Nb2TiC3 (P-3m1)

This crystal was derived from Ta2TiC3 (P-3m1; itself made from TaC by substitution) by replacing Ta by Nb.

Method
PBE: plane-wave DFT (GPAW), gave the structure
PET-MAD-S 1.6: machine-learned potential, relaxed for itself

Computing times, on virtual CPUs of a shared server
Method | k-points | One run
PBE (GPAW) | 13×13×5 | 2.2 min on 2 CPUs
r2SCAN (GPAW) | 13×13×5 | 5 min on 2 CPUs
PET-MAD-S 1.6 | n/a | under 1 s on 1 CPU
One run is the wall time to compute the 6-atom cell from scratch, at fixed geometry with those k-points, plus any analysis of its bands, orbitals and charges, which differs between methods.

The density of states is a broadened average over interpolated bands, and can be 20% or more from the value at the Fermi level itself. The formation energy's elemental references include diamond-cubic C.

Structure
The crystal is trigonal (P-3m1). Its primitive cell in extended XYZ format, in Å:
6
Lattice="3.1377 0 0 -1.5688 2.7173 0 0 0 7.667" pbc="T T T"
C 0 1.812 6.425
C 0 0 3.833
C 1.569 0.906 1.242
Ti 0 0 0
Nb 1.569 0.906 5.133
Nb 0 1.812 2.534

Properties
Property | PBE | PET-MAD-S 1.6
Formation energy (eV/atom) | −0.738 | −0.830
Volume per atom (Å³) | 10.89 | 10.93
Bulk modulus (GPa) | n/a | 240
Density of states at E_F (states/eV per atom) | 0.34 | n/a

It has no band gap in PBE, and the states at the Fermi level are mainly Nb d and Ti d.

Stability
At 0 K, PET-MAD-S 1.6 finds no imaginary vibration in a supercell of 24 atoms.